Relaxed structures: BaZrF6

Biaxial strain was applied to BaZrF6 in the (001) plane. Positive strain is tensile. The atoms and the rest of the lattice relaxed, so that the only stress is the imposed one.

BaZrF6 (Cmme), relaxed in mBEEF (VASP):
{"group": "Cmme", "cell": {"a": 7.73, "b": 11.41, "c": 5.555}, "sites": [["Ba", "4g", 0, 0.25, 0.4442], ["F", "8m", 0, 0.0705, 0.1498], ["F", "16o", 0.1927, 0.1245, 0.751], ["Zr", "4a", 0.25, 0, 0]]}

BaZrF6 (Cmme), relaxed in LDA (SIESTA) (doubtful: it relaxed to a cell whose proportions differ from the given one's by over 8%):
{"group": "Cmme", "cell": {"a": 7.437, "b": 11.582, "c": 5.169}, "sites": [["Ba", "4g", 0, 0.25, 0.5797], ["F", "8m", 0, 0.056, 0.8179], ["F", "16o", 0.1917, 0.1312, 0.2465], ["Zr", "4a", 0.25, 0, 0]]}

BaZrF6 (Cmme), -1.5% biaxial strain in the (001) plane, relaxed in HSE06 (our DFT code):
{"group": "Cmme", "cell": {"a": 7.555, "b": 11.212, "c": 5.658}, "sites": [["Ba", "4g", 0, 0.25, 0.4461], ["F", "8m", 0, 0.0745, 0.1398], ["F", "16o", 0.1924, 0.1237, 0.7488], ["Zr", "4a", 0.25, 0, 0]]}

BaZrF6 (Cmme), -1.5% biaxial strain in the (001) plane, relaxed in PBEsol (our DFT code):
{"group": "Cmme", "cell": {"a": 7.494, "b": 11.175, "c": 5.604}, "sites": [["Ba", "4g", 0, 0.25, 0.5552], ["F", "8m", 0, 0.0738, 0.8572], ["F", "16o", 0.192, 0.1249, 0.2527], ["Zr", "4a", 0.25, 0, 0]]}

BaZrF6 (Cmme), -1.5% biaxial strain in the (001) plane, relaxed in r2SCAN (our DFT code):
{"group": "Cmme", "cell": {"a": 7.512, "b": 11.339, "c": 5.584}, "sites": [["Ba", "4g", 0, 0.25, 0.5594], ["F", "8m", 0, 0.0701, 0.8509], ["F", "16o", 0.1916, 0.1256, 0.2499], ["Zr", "4a", 0.25, 0, 0]]}

BaZrF6 (Cmme), -1.5% biaxial strain in the (001) plane, relaxed in mBEEF (VASP):
{"group": "Cmme", "cell": {"a": 7.614, "b": 11.24, "c": 5.663}, "sites": [["Ba", "4g", 0, 0.25, 0.4456], ["F", "8m", 0, 0.0744, 0.141], ["F", "16o", 0.1921, 0.1237, 0.7491], ["Zr", "4a", 0.25, 0, 0]]}

BaZrF6 (Cmme), +1.5% biaxial strain in the (001) plane, relaxed in HSE06 (our DFT code):
{"group": "Cmme", "cell": {"a": 7.785, "b": 11.553, "c": 5.457}, "sites": [["Ba", "4g", 0, 0.25, 0.4437], ["F", "8m", 0, 0.068, 0.1546], ["F", "16o", 0.1936, 0.1246, 0.7515], ["Zr", "4a", 0.25, 0, 0]]}

BaZrF6 (Cmme), +1.5% biaxial strain in the (001) plane, relaxed in PBEsol (our DFT code):
{"group": "Cmme", "cell": {"a": 7.722, "b": 11.516, "c": 5.391}, "sites": [["Ba", "4g", 0, 0.25, 0.4414], ["F", "8m", 0, 0.0668, 0.1587], ["F", "16o", 0.1931, 0.1261, 0.7499], ["Zr", "4a", 0.25, 0, 0]]}

BaZrF6 (Cmme), +1.5% biaxial strain in the (001) plane, relaxed in r2SCAN (our DFT code):
{"group": "Cmme", "cell": {"a": 7.741, "b": 11.684, "c": 5.362}, "sites": [["Ba", "4g", 0, 0.25, 0.4356], ["F", "8m", 0, 0.0636, 0.1643], ["F", "16o", 0.1929, 0.1264, 0.7521], ["Zr", "4a", 0.25, 0, 0]]}

BaZrF6 (Cmme), +1.5% biaxial strain in the (001) plane, relaxed in mBEEF (VASP):
{"group": "Cmme", "cell": {"a": 7.846, "b": 11.582, "c": 5.456}, "sites": [["Ba", "4g", 0, 0.25, 0.443], ["F", "8m", 0, 0.0679, 0.1564], ["F", "16o", 0.1932, 0.1247, 0.7519], ["Zr", "4a", 0.25, 0, 0]]}

BaZrF6 (Cmme), +3% biaxial strain in the (001) plane, relaxed in HSE06 (our DFT code):
{"group": "Cmme", "cell": {"a": 7.9, "b": 11.724, "c": 5.371}, "sites": [["Ba", "4g", 0, 0.25, 0.4432], ["F", "8m", 0, 0.0665, 0.1593], ["F", "16o", 0.1937, 0.1242, 0.7519], ["Zr", "4a", 0.25, 0, 0]]}

BaZrF6 (Cmme), +3% biaxial strain in the (001) plane, relaxed in PBEsol (our DFT code):
{"group": "Cmme", "cell": {"a": 7.836, "b": 11.686, "c": 5.301}, "sites": [["Ba", "4g", 0, 0.25, 0.4405], ["F", "8m", 0, 0.0653, 0.1634], ["F", "16o", 0.1933, 0.1257, 0.7502], ["Zr", "4a", 0.25, 0, 0]]}

BaZrF6 (Cmme), +3% biaxial strain in the (001) plane, relaxed in r2SCAN (our DFT code):
{"group": "Cmme", "cell": {"a": 7.855, "b": 11.857, "c": 5.272}, "sites": [["Ba", "4g", 0, 0.25, 0.5659], ["F", "8m", 0, 0.0624, 0.8315], ["F", "16o", 0.193, 0.1259, 0.248], ["Zr", "4a", 0.25, 0, 0]]}

BaZrF6 (Cmme), +3% biaxial strain in the (001) plane, relaxed in mBEEF (VASP):
{"group": "Cmme", "cell": {"a": 7.962, "b": 11.753, "c": 5.368}, "sites": [["Ba", "4g", 0, 0.25, 0.4421], ["F", "8m", 0, 0.0665, 0.161], ["F", "16o", 0.1934, 0.1243, 0.7521], ["Zr", "4a", 0.25, 0, 0]]}

BaZrF6 (Cmme), +3% biaxial strain in the (001) plane, relaxed in LDA (SIESTA) (doubtful: it relaxed to a cell whose proportions differ from the given one's by over 8%):
{"group": "Cmme", "cell": {"a": 7.66, "b": 11.929, "c": 4.986}, "sites": [["Ba", "4g", 0, 0.25, 0.5855], ["F", "8m", 0, 0.0552, 0.8125], ["F", "16o", 0.1915, 0.1297, 0.2482], ["Zr", "4a", 0.25, 0, 0]]}

BaZrF6 (Cmme), +3% biaxial strain in the (001) plane, other dimensions held, relaxed in HSE06 (our DFT code):
{"group": "Cmme", "cell": {"a": 7.9, "b": 11.724, "c": 5.552}, "sites": [["Ba", "4g", 0, 0.25, 0.4478], ["F", "8m", 0, 0.0694, 0.1499], ["F", "16o", 0.1943, 0.1223, 0.7531], ["Zr", "4a", 0.25, 0, 0]]}

BaZrF6 (Cmme), +3% biaxial strain in the (001) plane, other dimensions held, relaxed in PBEsol (our DFT code):
{"group": "Cmme", "cell": {"a": 7.836, "b": 11.686, "c": 5.492}, "sites": [["Ba", "4g", 0, 0.25, 0.4468], ["F", "8m", 0, 0.0688, 0.1526], ["F", "16o", 0.1939, 0.1236, 0.7511], ["Zr", "4a", 0.25, 0, 0]]}

BaZrF6 (Cmme), +3% biaxial strain in the (001) plane, other dimensions held, relaxed in r2SCAN (our DFT code):
{"group": "Cmme", "cell": {"a": 7.855, "b": 11.857, "c": 5.465}, "sites": [["Ba", "4g", 0, 0.25, 0.5582], ["F", "8m", 0, 0.0662, 0.8432], ["F", "16o", 0.1937, 0.1237, 0.2473], ["Zr", "4a", 0.25, 0, 0]]}

BaZrF6 (Cmme), +3% biaxial strain in the (001) plane, other dimensions held, relaxed in mBEEF (VASP):
{"group": "Cmme", "cell": {"a": 7.962, "b": 11.753, "c": 5.555}, "sites": [["Ba", "4g", 0, 0.25, 0.4469], ["F", "8m", 0, 0.0696, 0.1515], ["F", "16o", 0.1939, 0.1224, 0.7534], ["Zr", "4a", 0.25, 0, 0]]}
